Computed properties of CaCd2C3N6 (C2/m)

This crystal was built from CaCN2 (R-3m) by replacing 66.7% of the Ca by Cd in an ordered pattern.

PBEsol: plane-wave DFT (VASP), gave the structure
MACE-MPA-0: machine-learned potential, relaxed for itself
r2SCAN: meta-GGA DFT (VASP), at the PBEsol geometry

Computing times, on virtual CPUs of a shared Intel Xeon server
Method | k-points | One run
PBEsol (VASP) | 5×5×5 | 2.9 min on 1 CPU
r2SCAN (VASP) | 5×5×5 | 4.8 min on 2 CPUs
MACE-MPA-0 | n/a | under 1 s on 1 CPU
One run is the wall time to compute the 12-atom cell from scratch, at fixed geometry with those k-points, plus any analysis of its bands, orbitals and charges, which differs between methods.

The formation energy's elemental references include diamond-cubic C.

The crystal is monoclinic (C2/m). Its primitive cell in extended XYZ format, in Å:
12
Lattice="1.7806 1.028 4.8952 -5.3479 -3.0876 0.0031 5.344 -3.0808 -0.0016" pbc="T T T"
C -1.784 -1.03 2.449
C -0.034 -4.061 2.449
C 1.81 -1.079 2.448
N -1.816 -1.048 1.215
N -0.006 -4.061 1.215
N 1.824 -1.056 1.213
N 1.783 -1.08 3.682
N -1.752 -1.011 3.683
N -0.048 -4.085 3.684
Ca 0 0 0
Cd 1.783 -3.088 0
Cd -1.787 -3.081 0.002

Ca has 6 N at 2.42 to 2.43 Å; Cd has 6 N at 2.37 Å.

Band gap (eV): PBEsol gives 2.63, r2SCAN gives 3.09
Formation energy (eV/atom): PBEsol gives −0.289, MACE-MPA-0 gives −0.342
Volume per atom (Å³): PBEsol gives 13.46, MACE-MPA-0 gives 14.17
Mean static permittivity: PBEsol gives 10.7
Bulk modulus (GPa): PBEsol gives 89, MACE-MPA-0 gives 81
Harmonic-mean electron mass (m_e): r2SCAN gives 0.670

In PBEsol the gap is indirect; the valence edge is mainly N p; the conduction edge is mainly N s and Cd s.

At 0 K, PBEsol finds no imaginary vibration at the zone centre.